Monoclinic Na3Cr2CoO6 from first principles

The starting structure is that of Li3CoNi2O6 (C2/m), with Ni replaced by Cr, and Li replaced by Na.

VASP relaxed the atoms and the lattice in PBE+U, with PBE PAW potentials (O, Na_pv, Cr_pv, Co), a 520 eV cutoff, Gaussian smearing of 0.05 eV, U = 3.7 eV on Cr d, U = 3.32 eV on Co d and 4×4×4 k-points along the computed cell's own vectors. r2SCAN was run once at that geometry, with no U, from the same starting spins. Its potential for Cr has the 3p shell in the core. The spins are collinear and spin–orbit coupling is left out, so no moment has an orbital part. An atom's moment is the part within a sphere round it, so the atoms' moments needn't add up to the cell's. In a test, such moments on V to Ni lay typically 0.2 to 0.4 μB from measured ordered moments. In a test, a search of spin orders like the one below ended with antiparallel spins for three in four known antiferromagnets, and with parallel ones for seven in eight ferromagnets.

Computing times, on virtual CPUs of a shared Intel Xeon server
Method | k-points | Work | Runs | Total CPU time
PBE+U (VASP) | 4×4×4 | 1 cell of 24 atoms, relaxed | 22 | 41 h
r2SCAN (VASP) | 4×4×4 | 1 cell of 24 atoms, fixed geometry | 1 | 92 min
A total includes any relaxation, mostly from another method's geometry, and further runs for band edges, spin states, other properties or references, whose cells and meshes can differ.

The PBE+U formation energy is against the pure elements, each relaxed by the same method but with no U on Cr or Co. It includes the fitted corrections of Wang et al. (2021) that the Materials Project uses: −0.687 eV for each O, −1.999 eV for each Cr and −1.638 eV for each Co. In a test on known compounds, such values lay typically 0.05 eV per atom from measured enthalpies, and over 0.18 in one case of ten. It doesn't show whether the crystal is stable against other compounds.

Net spin moment of the 24-atom cell: PBE+U gives 0.00 μB, r2SCAN gives 0.00 μB
Formation energy: PBE+U gives −2.026 eV/atom
Volume: PBE+U gives 10.37 Å³ per atom

In PBE+U the state given has antiparallel spins that cancel, and a gap at the computed k-points. Its spins started with sizes of 4 μB on Cr. The cell was doubled to hold this order. The crystal was first relaxed from a start with parallel spins, and two other patterns of signs were then tried at that geometry. The lower lay 7 meV per atom of Cr below the first state, so it was relaxed in its turn and is the one given. The first had parallel spins, with a net moment of 12.00 μB for this cell. So small a difference leaves the true order open. The same was done from high starting moments on Co, which ended 24 meV per atom higher, with up to 3.1 μB on Co. The relaxation kept the symmetry of the atoms and their starting spins. Any distortions of under 0.02 Å were then averaged out.

The crystal is monoclinic (C2/m). Its 24-atom cell in extended XYZ format, in Å:
24
Lattice="0 5.9778 0 -1.6937 0 6.1438 6.8705 -1.4945 -0.3459" pbc="T T T"
O 1.055 0 3.62
O 4.122 1.494 2.178
O -1.063 1.494 4.36
O 2.836 1.494 5.578
O 6.239 0 1.438
O 2.341 0 0.22
O 1.055 2.989 3.62
O 4.122 4.483 2.178
O -1.063 4.483 4.36
O 2.836 4.483 5.578
O 6.239 2.989 1.438
O 2.341 2.989 0.22
Na 0 0 0
Na 1.704 1.494 1.941
Na 3.473 0 3.857
Na 0 2.989 0
Na 1.704 4.483 1.941
Na 3.473 2.989 3.857
Cr 0.864 1.494 4.982
Cr 4.313 0 0.816
Cr 0.864 4.483 4.982
Cr 4.313 2.989 0.816
Co -0.847 0 3.072
Co -0.847 2.989 3.072

Spin moments in μB, in the same order of atoms:
PBE+U: 0.00 0.00 −0.01 −0.01 0.01 0.01 0.00 0.00 0.01 0.01 −0.01 −0.01 0.00 0.00 0.00 0.00 0.00 0.00 2.92 −2.92 −2.92 2.92 0.00 0.00
r2SCAN: 0.00 0.00 0.00 0.00 0.00 0.00 0.00 0.00 0.00 0.00 0.00 0.00 0.00 0.00 0.00 0.00 0.00 0.00 2.85 −2.85 −2.85 2.85 0.00 0.00